Tetragonal Ag2In4Sn from first principles

The starting structure is that of In (Im-3m), with 1/7 of the In replaced by Sn and 2/7 of the In replaced by Ag in one ordered arrangement.

PBEsol: plane-wave DFT (VASP), gave the structure
SevenNet-0: machine-learned potential, relaxed for itself

Computing times, on virtual CPUs of a shared server
Method | k-points | One run
PBEsol (VASP) | 12×12×12 | 2.9 min on 8 CPUs
r2SCAN (VASP) | 12×12×12 | 11 min on 8 CPUs
SevenNet-0 | n/a | under 1 s on 1 CPU
One run is the wall time to compute the 7-atom cell from scratch, at fixed geometry with those k-points, plus any analysis of its bands, orbitals and charges, which differs between methods.

A machine-learned potential finds that this structure, once disturbed, distorts and gains at least 6 meV per atom. The density of states is a broadened average over interpolated bands, and can be 20% or more from the value at the Fermi level itself. The k-mesh alone can make changes of about 3% in the density of states, so its trend here is hardly resolved.

Property | PBEsol | SevenNet-0
Formation energy (eV/atom) | 0.009 | −0.008
Volume per atom (Å³) | 22.77 | 24.51
Density of states at E_F (states/eV per atom) | 0.44 | n/a

It has no band gap in PBEsol.

At 0 K, SevenNet-0 finds a vibration that is very soft or unstable.

The crystal is tetragonal, I4mm (No. 107), with a = 3.209 Å, c = 30.948 Å. Its sites are Ag 2a (0, 0, 0.2942), 2a (0, 0, 0.8492); In 2a (0, 0, 0.5703), 2a (0, 0, 0.1525), 2a (0, 0, 0.7336), 2a (0, 0, 0.4098); Sn 2a (0, 0, 0.9905).